Relaxed structures: NaInSeTe

One point defect at a time was put into NaInSeTe: Se vacancy; Te vacancy. The perfect cell has 32 atoms. Its lattice was held, and the atoms relaxed.

NaInSeTe (Cc), relaxed in r2SCAN:
{"group": "Cc", "cell": {"a": 9.881, "b": 9.923, "c": 7.276, "beta": 130.09}, "sites": [["In", "4a", 0.4728, 0.1177, 0.9996], ["Na", "4a", 0.4993, 0.3595, 0.4986], ["Se", "4a", 0.3711, 0.104, 0.2519], ["Te", "4a", 0.3359, 0.3611, 0.7502]]}

A neutral Se vacancy in NaInSeTe (Cc), 32-atom cell, relaxed in r2SCAN:
31
Lattice="0 9.9233 0 0.5351 0 11.1307 9.6138 -4.9617 -5.5877" pbc="T T T"
Na 9.577 -3.565 -5.431
Se 9.664 -0.986 -3.905
In 7.406 -1.229 -2.582
Na 6.739 3.446 -1.924
Te 2.665 1.433 -1.527
Se 2.43 6.003 -1.271
Te 7.554 -3.548 -0.996
Se 7.122 0.676 -0.823
In 0.193 6.1 0.119
In 4.715 0.799 0.359
Na 4.663 6.155 0.577
Te 5.349 3.338 1.481
Te 0.35 8.457 1.669
Na 7.839 -1.295 1.978
In 3.094 -0.802 2.248
In 7.88 3.672 2.695
Na 2.576 3.697 3.158
Te 3.527 6.627 3.624
Se 7.843 6.027 3.871
Se 2.747 1.027 4.093
Te 8.03 1.231 4.076
Na 0.443 6.628 4.646
In 5.71 6.207 5.378
In 0.588 1.136 5.544
Na 5.249 1.482 5.551
Te 1.073 3.788 6.464
Se 0.399 8.757 6.753
Te 5.686 -1.37 6.912
Se 5.47 4.069 6.92
In 3.217 3.919 8.27
Na 2.849 8.468 8.277

A neutral Se vacancy in NaInSeTe (Cc), 32-atom cell, relaxed in PBEsol:
31
Lattice="0 9.9249 0 0.5548 0 10.9075 9.6141 -4.9625 -5.4587" pbc="T T T"
Na 9.59 -3.568 -5.296
Se 9.674 -0.977 -3.79
In 7.405 -1.23 -2.509
Na 6.731 3.418 -1.804
Te 2.685 1.428 -1.518
Se 2.43 6.011 -1.246
Te 7.565 -3.565 -0.971
Se 7.141 0.642 -0.718
In 0.19 6.103 0.116
In 4.708 0.798 0.372
Na 4.682 6.153 0.57
Te 5.353 3.332 1.48
Te 0.369 8.452 1.652
Na 7.829 -1.262 1.881
In 3.099 -0.817 2.197
In 7.888 3.67 2.666
Na 2.575 3.71 3.134
Te 3.538 6.63 3.562
Se 7.866 6.039 3.784
Se 2.75 1.032 4.008
Te 8.035 1.232 4.022
Na 0.45 6.615 4.501
In 5.739 6.219 5.279
In 0.585 1.131 5.435
Na 5.242 1.515 5.441
Te 1.09 3.783 6.311
Se 0.396 8.741 6.6
Te 5.715 -1.345 6.77
Se 5.505 4.083 6.803
In 3.236 3.924 8.101
Na 2.862 8.462 8.081

A neutral Te vacancy in NaInSeTe (Cc), 32-atom cell, relaxed in r2SCAN:
31
Lattice="0 9.9233 0 0.5351 0 11.1307 9.6138 -4.9617 -5.5877" pbc="T T T"
In 8.2 -1.591 -2.369
Na 7.561 3.429 -1.844
Se 7.592 0.654 -1.049
Na 4.673 6.72 -0.769
In 9.851 -3.382 -0.607
In 5.183 0.974 -0.08
In 0.17 6.214 -0.034
Se 9.386 4.18 0.616
Na 9.81 1.301 0.767
Te 5.225 3.635 0.961
Se 0.336 3.952 1.301
Se 4.921 -1.193 1.362
Te 0.336 8.567 1.552
In 7.564 3.941 2.504
Na 7.45 -1.323 2.737
In 2.804 -1.198 2.9
Na 2.781 3.706 2.946
Te 7.911 1.531 3.991
Se 7.602 6.021 4.07
Se 2.781 0.995 4.349
Te 3.064 6.489 4.654
In 5.641 6.077 5.793
Na 5.454 1.273 6.055
Na 2.648 -1.058 7.061
Te 0.696 3.38 7.098
Se 5.54 3.923 7.262
Te 6.123 -1.709 7.547
In 3.17 3.776 8.364
Se 2.636 6.173 9.316
Te 3.431 1.169 9.417
Na 0.647 1.387 10.911

A neutral Te vacancy in NaInSeTe (Cc), 32-atom cell, relaxed in PBEsol:
31
Lattice="0 9.9249 0 0.5548 0 10.9075 9.6141 -4.9625 -5.4587" pbc="T T T"
In 8.222 -1.593 -2.291
Na 7.6 3.321 -1.783
Se 7.685 0.572 -0.836
Na 4.645 6.67 -0.803
In 9.844 -3.417 -0.589
In 5.215 0.928 -0.066
In 0.159 6.232 -0.028
Se 9.364 4.125 0.56
Te 5.213 3.583 0.947
Na 9.921 1.246 1.076
Se 4.871 -1.249 1.323
Se 0.361 3.964 1.266
Te 0.322 8.613 1.477
In 7.552 3.951 2.451
Na 7.416 -1.235 2.592
In 2.764 -1.213 2.848
Na 2.787 3.709 2.933
Te 7.908 1.557 3.948
Se 7.599 6.088 3.926
Se 2.779 0.978 4.288
Te 3.055 6.503 4.616
In 5.666 6.145 5.665
Na 5.444 1.288 6.017
Na 2.62 -0.964 6.829
Te 0.711 3.237 7.074
Se 5.585 3.982 7.114
Te 6.165 -1.669 7.442
In 3.22 3.809 8.178
Se 2.602 6.208 9.051
Te 3.547 1.185 9.152
Na 0.685 1.472 10.518
